Computed properties of MoFeNi (P3m1)

This crystal was modelled from MoCoNi (P3m1; itself made from Mo by substitution) by replacing Co by Fe.

How was it computed?
PBEsol: plane-wave DFT (VASP), gave the structure
PET-OMat-S: machine-learned potential, relaxed for itself

Computing times, on virtual CPUs of a shared server
Method | k-points | One run
PBEsol (VASP) | 16×16×6 | 2.8 min on 1 CPU
PET-OMat-S | n/a | under 1 s on 1 CPU
One run is the wall time to compute the 3-atom cell from scratch, at fixed geometry with those k-points, plus any analysis of its bands, orbitals and charges, which differs between methods.

A machine-learned potential finds that this structure, once disturbed, distorts and gains at least 137 meV per atom. In a related crystal, the spin moment per atom still moved on a denser k-mesh. The plasma energy is the unscreened one, from the bands' slopes on the Fermi surface, which was sampled on a fine grid of its own, and not on the k-mesh. It is not the plasmon's energy, which is shifted by transitions between bands. Among metals that have been measured, Drude fits to optical data mostly come within 10% of such values for simple and noble metals. They are up to about 40% lower for transition metals and their compounds, and lower still for strongly correlated ones. The mean over directions is a root mean square, and can be far from the value in any one direction: here the values in the basal plane and along c differ by a factor of up to 1.7. Bulk MoFeNi was computed with parallel spins. At its relaxed geometry under PBEsol, the lower of two antiparallel starts ends within 15 meV per magnetic atom, so the true order is left open.

Where are the atoms?
The crystal is trigonal, P3m1 (No. 156), with a = 2.607 Å, c = 6.356 Å. Its sites are Fe 1c (2/3, 1/3, 0.317); Ni 1a (0, 0, 0.012); Mo 1b (1/3, 2/3, 0.670).

What does the calculation predict?
Property | PBEsol | PET-OMat-S
Formation energy (eV/atom) | 0.221 | 0.206
Spin moment per atom (μB) | 0.83 | n/a
Volume per atom (Å³) | 12.48 | 12.90
Drude plasma energy (mean over directions), in eV | 6.11 | n/a

It has no band gap in PBEsol, and the states at the Fermi level are mainly Fe d, Ni d and Mo d.

What is known of its stability?
At 0 K, PET-OMat-S finds it unstable against strain. In PBEsol it is unstable against its elements.